Crystal record: Cs2K2SnGeF12 (C2)

Cs2K2SnGeF12 was modelled from CsTlSnF6 (P312) by replacing Tl by K, then replacing 50% of the Sn by Ge in an ordered pattern.

VASP relaxed the cell in r2SCAN, with PBE PAW potentials (F, K_sv, Ge_d, Sn_d, Cs_sv), a 520 eV cutoff, Gaussian smearing of 0.02 eV. A copy was also relaxed with the hybrid HSE06 (VASP) and PBEsol (Quantum ESPRESSO).

Computing times, on virtual CPUs of a shared Intel Xeon server
Method | k-points | One run
r2SCAN (VASP) | 4×4×4 | not given
r2SCAN (GPAW) | 4×4×4 | 14 min on 8 CPUs
PBEsol (Quantum ESPRESSO) | 4×4×4 | not given
MS-B86bl (VASP) | 4×4×4 | not given
HSE06 (VASP) | 2×2×2 | not given
DD-r2SCANH (VASP) | 2×2×2 | not given
One run is the wall time to compute the 18-atom cell from scratch, at fixed geometry with those k-points, plus any analysis of its bands, orbitals and charges, which differs between methods. One run of DD-r2SCANH (VASP) leaves out the run for its permittivity. Semilocal runs correct the energies, forces and stresses of HSE06 (VASP) for a coarse k-mesh, and a single run's time leaves them out.

The HSE06 k-mesh is coarse, which can put its gap about 0.1 eV off.

data_Cs2K2SnGeF12
_symmetry_space_group_name_H-M 'C2'
_symmetry_Int_Tables_number 5
_cell_length_a 13.037
_cell_length_b 10.905
_cell_length_c 6.292
_cell_angle_alpha 90
_cell_angle_beta 118.8
_cell_angle_gamma 90
loop_
_atom_site_label
_atom_site_fract_x
_atom_site_fract_y
_atom_site_fract_z
F1 0.4105 0.1995 0.032
F2 0.0997 0.2185 0.4813
F3 0.0937 0.5806 0.3267
F4 0.0954 0.0801 0.8586
F5 0.4102 0.9632 0.0333
F6 0.401 0.4579 0.535
Ge1 0 0.5807 0
Sn1 0 0.0861 0.5
Cs1 0.251 0.2501 0.2506
K1 0 0.4255 0.5
K2 0 0.9081 0

Property | Method and value
Band gap (eV) | r2SCAN gives 6.35, HSE06 gives 7.71, PBEsol gives 5.41
Formation energy (eV/atom) | r2SCAN gives −2.964, HSE06 gives −2.858, PBEsol gives −2.792
Volume per atom (Å³) | r2SCAN gives 21.77, HSE06 gives 22.47, PBEsol gives 21.77
Harmonic-mean electron mass (m_e) | r2SCAN gives 0.745, PBEsol gives 0.849

In r2SCAN the gap is direct in this ordered cell; the valence edge is mainly F p; the conduction edge is mainly Sn s and F p. The hybrid DD-r2SCANH in the program VASP disagrees on the band gap, giving 12.03 eV.

At 0 K, the machine-learned potential SevenNet-l3i5 finds no imaginary vibration in a supercell of 36 atoms.